Relaxed structures: BaCaIrGa

In BaCaIrGa, every Ir atom was replaced by Pd, Pt or Au. Each began in the structure of BaCaIrGa, and the atoms and the lattice relaxed within its symmetry.

BaCaIrGa (R3m), relaxed in r2SCAN+SOC:
{"group": "R3m", "cell": {"a": 4.322, "c": 24.301}, "sites": [["Ba", "3a", 0, 0, 0.0018], ["Ca", "3a", 0, 0, 0.1681], ["Ga", "3a", 0, 0, 0.4281], ["Ir", "3a", 0, 0, 0.7599]]}

BaCaPdGa (R3m), relaxed in PBEsol:
{"group": "R3m", "cell": {"a": 4.434, "c": 22.339}, "sites": [["Ba", "3a", 0, 0, 0.9983], ["Ca", "3a", 0, 0, 0.17], ["Ga", "3a", 0, 0, 0.4282], ["Pd", "3a", 0, 0, 0.7615]]}

BaCaPdGa (R3m), relaxed in r2SCAN+SOC:
{"group": "R3m", "cell": {"a": 4.464, "c": 23.178}, "sites": [["Ba", "3a", 0, 0, 0.9992], ["Ca", "3a", 0, 0, 0.169], ["Ga", "3a", 0, 0, 0.4286], ["Pd", "3a", 0, 0, 0.7613]]}

BaCaPtGa (R3m), relaxed in PBEsol:
{"group": "R3m", "cell": {"a": 4.414, "c": 22.667}, "sites": [["Ba", "3a", 0, 0, 0.9996], ["Ca", "3a", 0, 0, 0.8316], ["Ga", "3a", 0, 0, 0.5717], ["Pt", "3a", 0, 0, 0.239]]}

BaCaPtGa (R3m), relaxed in r2SCAN+SOC:
{"group": "R3m", "cell": {"a": 4.432, "c": 23.563}, "sites": [["Ba", "3a", 0, 0, 0.0017], ["Ca", "3a", 0, 0, 0.167], ["Ga", "3a", 0, 0, 0.4284], ["Pt", "3a", 0, 0, 0.7609]]}

BaCaAuGa (R3m), relaxed in PBEsol:
{"group": "R3m", "cell": {"a": 4.554, "c": 21.845}, "sites": [["Au", "3a", 0, 0, 0.237], ["Ba", "3a", 0, 0, 0.0031], ["Ca", "3a", 0, 0, 0.8306], ["Ga", "3a", 0, 0, 0.5714]]}

BaCaAuGa (R3m), relaxed in r2SCAN+SOC:
{"group": "R3m", "cell": {"a": 4.577, "c": 22.684}, "sites": [["Au", "3a", 0, 0, 0.2371], ["Ba", "3a", 0, 0, 0.0014], ["Ca", "3a", 0, 0, 0.8323], ["Ga", "3a", 0, 0, 0.5712]]}

BaCaAuGa (R3m), held on the lattice of BaCaIrGa, relaxed in r2SCAN:
{"group": "R3m", "cell": {"a": 4.321, "c": 24.308}, "sites": [["Au", "3a", 0, 0, 0.7632], ["Ba", "3a", 0, 0, 0.9963], ["Ca", "3a", 0, 0, 0.1723], ["Ga", "3a", 0, 0, 0.4262]]}

BaCaAuGa (R3m), held on the lattice of BaCaIrGa, relaxed in PBEsol:
{"group": "R3m", "cell": {"a": 4.313, "c": 23.324}, "sites": [["Au", "3a", 0, 0, 0.2372], ["Ba", "3a", 0, 0, 0.0046], ["Ca", "3a", 0, 0, 0.8271], ["Ga", "3a", 0, 0, 0.5731]]}

BaCaAuGa (R3m), held on the lattice of BaCaIrGa, relaxed in r2SCAN+SOC:
{"group": "R3m", "cell": {"a": 4.322, "c": 24.301}, "sites": [["Au", "3a", 0, 0, 0.7628], ["Ba", "3a", 0, 0, 0.9968], ["Ca", "3a", 0, 0, 0.1718], ["Ga", "3a", 0, 0, 0.4266]]}
